MgSbO2F (P21/m)

MgSbO2F was modelled from CdSbO2F (P21/m) by replacing Cd by Mg.

Method
Structure relaxed by rVV10 in our DFT code. Also run on that structure: the hybrid HSE06 (our DFT code) and the hybrid DD-r2SCANH+SOC (our DFT code).

Computing times, on virtual CPUs of a shared AMD EPYC server
Method | k-points | One run
rVV10 (our DFT code) | 5×6×3 | 23 s on 1 CPU
MS-PBEl (VASP) | 5×6×3 | not given
r2SCAN+rVV10 (VASP) | 5×6×3 | not given
HSE06 (our DFT code) | 3×3×2 | 33 s on 1 CPU
DD-r2SCANH+SOC (our DFT code) | 3×3×2 | 2.5 min on 2 CPUs
HSE06+BSE (VASP) | 5×7×4 | not given
One run is the wall time to compute the 10-atom cell from scratch, at fixed geometry with those k-points, plus any analysis of its bands, orbitals and charges, which differs between methods. One run of DD-r2SCANH+SOC (our DFT code) leaves out the run for its permittivity. The time of a method with +BSE in its name includes its semilocal bands and screening, but not the run whose gap it borrows.

DD-r2SCANH is a dielectric-dependent global hybrid on r2SCAN, whose share of exact exchange is 1/ε∞. By the cell's electronic permittivity in r2SCAN, 1/ε∞ is 26.7%. The geometry comes from the rVV10 functional, which tends to make lattice constants too large, by up to about 3%.

Structure
data_MgSbO2F
_symmetry_space_group_name_H-M 'P21/m'
_symmetry_Int_Tables_number 11
_cell_length_a 4.83
_cell_length_b 3.941
_cell_length_c 7.312
_cell_angle_alpha 90
_cell_angle_beta 91.05
_cell_angle_gamma 90
loop_
_atom_site_label
_atom_site_fract_x
_atom_site_fract_y
_atom_site_fract_z
O1 0.0308 0.25 0.893
O2 0.0075 0.25 0.36
F1 0.4657 0.25 0.6628
Mg1 0.1481 0.75 0.3799
Sb1 0.7683 0.25 0.1321

Mg has 1 F at 1.90 and 4 O at 2.06 to 2.16 Å; Sb has 4 O at 2.01 to 2.21 Å.

Properties
Property | Method and value
Band gap (eV) | rVV10 gives 3.44, HSE06 gives 4.48, DD-r2SCANH+SOC gives 5.55
Formation energy (eV/atom) | rVV10 gives −2.369
Volume per atom (Å³) | rVV10 gives 13.91
Bulk modulus (GPa) | rVV10 gives 61
Harmonic-mean electron mass (m_e) | rVV10 gives 1.051
Harmonic-mean hole mass (m_e) | rVV10 gives 1.78

In rVV10 the gap is indirect; the valence edge is mainly O p, Sb s and Sb p; the conduction edge is mainly Sb p. Local-orbital LDA in the program SIESTA disagrees on the volume per atom, giving 12.69 Å³. Excitons were added by the Bethe-Salpeter equation (HSE06+BSE, in VASP), on r2SCAN bands moved rigidly to the gap of HSE06. In tests, such excitons' binding energies lay 10 to 90% above those of published calculations. The ions are held still. In a polar crystal their screening weakens the real binding, at times severalfold if it is well under 1 eV. The equation's k-mesh and limited bands can put its refractive index 5% off, or 10% near the absorption edge. HSE06's gap is often 1 to 3 eV too narrow in a wide-gap crystal, and about 1 eV in a thin film, which puts the excitons too low by as much, and an index up to 15% too high. In HSE06+BSE, the lowest direct exciton's binding energy is 0.66 eV, the lowest bright exciton's energy is 4.07 eV and the mean refractive index at 589 nm is 2.14. The binding energy counts from the smallest direct gap, and that exciton is bright.

Stability
At 0 K, rVV10 finds no imaginary vibration at the zone centre.